Relaxed structures: La4PdZn

Films of La4PdZn with (101) faces were cut to different thicknesses. Each has the bulk's composition, and bare surfaces. The in-plane lattice was held at the bulk's, and all atoms relaxed.

The (101) surface of La4PdZn (P4/mcc), 4.7 Å film, relaxed in PBEsol:
12
Lattice="7.3935 0 0 0 9.5509 0 0 0 16.192" pbc="T T F"
La 1.134 5.978 6.531
La 4.882 0.974 6.632
Zn 3.677 3.89 7.015
La 1.192 1.911 7.224
Pd 7.324 8.777 7.17
La 4.934 6.742 7.299
La 2.46 8.578 8.893
La 6.202 3.858 8.968
Pd 0.07 6.542 9.022
Zn 3.716 1.879 9.177
La 2.512 4.794 9.56
La 6.259 9.341 9.661

The (101) surface of La4PdZn (P4/mcc), 7.0 Å film, relaxed in PBEsol:
18
Lattice="7.3935 0 0 0 9.5509 0 0 0 18.5233" pbc="T T F"
La 4.966 1.051 6.615
La 1.113 6.091 6.632
Zn 3.632 3.885 6.791
Pd 7.271 8.658 7.116
La 1.329 1.748 7.156
La 4.951 6.764 7.297
La 6.29 3.791 8.851
La 2.531 8.589 9.066
Zn 3.635 1.939 9.262
Pd 7.26 6.714 9.262
La 2.531 4.839 9.457
La 6.29 0.086 9.672
La 4.951 6.664 11.226
La 1.329 2.129 11.367
Pd 7.271 4.77 11.408
Zn 3.632 9.543 11.732
La 4.966 2.827 11.908
La 1.113 7.337 11.891

The (101) surface of La4PdZn (P4/mcc), 9.3 Å film, relaxed in PBEsol:
24
Lattice="7.3935 0 0 0 9.5509 0 0 0 20.8546" pbc="T T F"
La 4.961 1.022 6.504
La 1.191 6.132 6.582
Zn 3.686 3.908 6.906
La 1.229 1.831 7.052
Pd 7.289 8.665 7.089
La 4.995 6.794 7.45
La 6.378 3.746 8.909
Zn 3.652 2.015 9.02
La 2.455 8.692 8.957
Pd 7.347 6.623 9.215
La 2.441 4.876 9.528
La 6.136 0.112 9.596
La 1.257 1.874 11.259
La 4.952 6.66 11.327
Pd 0.046 4.914 11.639
Zn 3.741 9.522 11.834
La 4.939 2.845 11.898
La 1.015 7.791 11.946
La 2.399 4.743 13.404
La 6.165 0.155 13.802
Pd 0.104 2.872 13.765
Zn 3.707 7.629 13.949
La 6.203 5.405 14.273
La 2.433 0.964 14.351
